Relaxed structures: Sn3GeO8

The Ge and Sn atoms of Sn3GeO8 were arranged in different patterns on the sites that they share. All patterns used one cell of 24 atoms with 8 of these sites, and the atoms and the lattice relaxed.

Sn3GeO8 (Pmm2), relaxed in PBE (VASP):
{"group": "Pmm2", "cell": {"a": 6.717, "b": 6.733, "c": 6.325}, "sites": [["Ge", "1a", 0, 0, 0.2481], ["Ge", "1b", 0, 0.5, 0.0051], ["O", "2e", 0.295, 0, 0.25], ["O", "2e", 0.3055, 0, 0.7489], ["O", "2f", 0.1847, 0.5, 0.7674], ["O", "2f", 0.1883, 0.5, 0.2333], ["O", "2g", 0, 0.1877, 0.4845], ["O", "2g", 0, 0.1949, 0.0153], ["O", "2h", 0.5, 0.3035, 0.9998], ["O", "2h", 0.5, 0.308, 0.4998], ["Sn", "1a", 0, 0, 0.7531], ["Sn", "1b", 0, 0.5, 0.4969], ["Sn", "1c", 0.5, 0, 0.0023], ["Sn", "1c", 0.5, 0, 0.4966], ["Sn", "1d", 0.5, 0.5, 0.2463], ["Sn", "1d", 0.5, 0.5, 0.7535]]}
